Relaxed structures: MnFeSSe

A uniaxial stress strained a sheet of MnFeSSe in its plane, at right angles to a shortest lattice vector. Positive strain is tensile. The atoms and the rest of the lattice relaxed, so that the only stress is the imposed one.

A sheet of MnFeSSe, spin-polarized, relaxed in PBEsol (doubtful):
4
Lattice="0 3.7534 0 -3.5425 0 0 0 0 15.8504" pbc="T T F"
S -1.771 0 6.584
Mn -1.771 1.877 7.741
Fe 0 0 7.864
Se 0 1.877 9.282

A sheet of MnFeSSe, -2.4% uniaxial strain in its plane, at right angles to a shortest lattice vector, spin-polarized, relaxed in PBEsol (doubtful):
4
Lattice="0 3.7693 0 -3.4555 0 0 0 0 15.8504" pbc="T T F"
S -1.728 0 6.584
Mn -1.728 1.885 7.716
Fe 0 0 7.881
Se 0 1.885 9.289

A sheet of MnFeSSe, -1.2% uniaxial strain in its plane, at right angles to a shortest lattice vector, spin-polarized, relaxed in PBEsol (doubtful):
4
Lattice="0 3.7612 0 -3.4979 0 0 0 0 15.8504" pbc="T T F"
S -1.749 0 6.585
Mn -1.749 1.881 7.727
Fe 0 0 7.872
Se 0 1.881 9.284

A sheet of MnFeSSe, +1.2% uniaxial strain in its plane, at right angles to a shortest lattice vector, spin-polarized, relaxed in PBEsol (doubtful):
4
Lattice="0 3.744 0 -3.5829 0 0 0 0 15.8504" pbc="T T F"
S -1.791 0 6.582
Mn -1.791 1.872 7.754
Fe 0 0 7.854
Se 0 1.872 9.28

A sheet of MnFeSSe, +2.4% uniaxial strain in its plane, at right angles to a shortest lattice vector, spin-polarized, relaxed in PBEsol (doubtful):
4
Lattice="0 3.7316 0 -3.6254 0 0 0 0 15.8504" pbc="T T F"
S -1.813 0 6.581
Fe 0 0 7.843
Mn -1.813 1.866 7.77
Se 0 1.866 9.276

A sheet of MnFeSSe, +2.4% uniaxial strain in its plane, at right angles to a shortest lattice vector, other dimensions held, spin-polarized, relaxed in PBEsol (doubtful):
4
Lattice="0 3.7545 0 -3.6254 0 0 0 0 15.8504" pbc="T T F"
S -1.813 0 6.586
Fe 0 0 7.847
Mn -1.813 1.877 7.764
Se 0 1.877 9.272
